Monoclinic La4PTe2Se from first principles

This crystal was modelled from La4PTe2S (P2/m) by replacing S by Se.

Our DFT code relaxed the cell in r2SCAN, with our DFT code's soft PAW datasets, plane waves to 500 eV, Gaussian smearing of 0.1 eV. A copy was also relaxed with the hybrid HSE06 (our DFT code) and PBEsol (our DFT code).

Computing times, on virtual CPUs of a shared AMD EPYC server
Method | k-points | One run
r2SCAN (our DFT code) | 5×9×5 | 1.8 min on 1 CPU
r2SCAN (VASP) | 5×9×5 | not given
PBEsol (our DFT code) | 5×9×5 | 66 s on 1 CPU
LAK (VASP) | 5×9×5 | not given
HSE06 (our DFT code) | 4×7×4 | 72 s on 4 CPUs
One run is the wall time to compute the 8-atom cell from scratch, at fixed geometry with those k-points, plus any analysis of its bands, orbitals and charges, which differs between methods.

The formation energy's elemental references include orthorhombic P. HSE06 tends to make a metal's bands too wide and its moments too large, so a GGA is often nearer to measurement. The density of states is a broadened average over interpolated bands, and can be 20% or more from the value at the Fermi level itself. The k-mesh alone can make changes of about 3% in the density of states, so its trend here is hardly resolved.

The crystal is monoclinic (P2/m). Its primitive cell in extended XYZ format, in Å:
8
Lattice="7.6355 0 0.009 0 4.4 0 -2.5401 0 7.4101" pbc="T T T"
P 0 0 0
Se 3.818 2.2 0.004
Te -1.27 2.2 3.705
Te 2.548 0 3.71
La -0.077 0 5.779
La 5.172 0 1.64
La 1.203 2.2 1.605
La 3.892 2.2 5.814

Formation energy (eV/atom): r2SCAN gives −1.997, HSE06 gives −1.973, PBEsol gives −1.752
Volume per atom (Å³): r2SCAN gives 31.13, HSE06 gives 30.68, PBEsol gives 29.70
Bulk modulus (GPa): r2SCAN gives 64, HSE06 gives 65, PBEsol gives 68
Density of states at E_F (states/eV per atom): r2SCAN gives 0.45, HSE06 gives 0.38, PBEsol gives 0.47
Shear modulus (GPa): r2SCAN gives 35, HSE06 gives 37, PBEsol gives 35

It has no band gap in r2SCAN, and the states at the Fermi level are mainly La d. It has none in HSE06 either. PBEsol+D3(BJ) in the program GPAW has no result, as it didn't converge within the allowed steps.

At 0 K, PBEsol finds no imaginary vibration at the zone centre.